Cubic La6In2CN from first principles

This crystal was built from La3InN (Pm-3m) by replacing 50% of the N by C in an ordered pattern.

How was it computed?
VASP relaxed the cell in PBEsol, with PBE PAW potentials (C, N, In_d, La), a 520 eV cutoff, Gaussian smearing of 0.1 eV. A copy was also relaxed with the machine-learned potential PET-OMat-S and LAK (VASP).

Computing times, on virtual CPUs of a shared Intel Xeon server
Method | k-points | One run
PBEsol (VASP) | 6×6×6 | 3.5 min on 2 CPUs
LAK (VASP) | 6×6×6 | 2.9 min on 8 CPUs
PET-OMat-S | n/a | under 1 s on 1 CPU
One run is the wall time to compute the 10-atom cell from scratch, at fixed geometry with those k-points, plus any analysis of its bands, orbitals and charges, which differs between methods.

The formation energy's elemental references include diamond-cubic C. The density of states is a broadened average over interpolated bands, and can be 20% or more from the value at the Fermi level itself.

What does the calculation predict?
Method | Formation energy (eV/atom) | Volume per atom (Å³) | Bulk modulus (GPa) | Density of states within 0.4 eV of E_F (states/eV per atom)
PBEsol | −0.633 | 26.87 | n/a | 0.65
PET-OMat-S | −0.642 | 28.04 | 59 | n/a
LAK | −0.787 | 29.48 | n/a | 0.46

It has no band gap in PBEsol, and the states at the Fermi level are mainly La d.

What is known of its stability?
At 0 K, PET-OMat-S finds no imaginary vibration in a supercell of 80 atoms.

Where are the atoms?
The crystal is cubic, Fm-3m (No. 225), with a = 10.243 Å. Its sites are C 4a (0, 0, 0); N 4b (0, 0, 1/2); In 8c (1/4, 1/4, 1/4); La 24e (0, 0, 0.2510).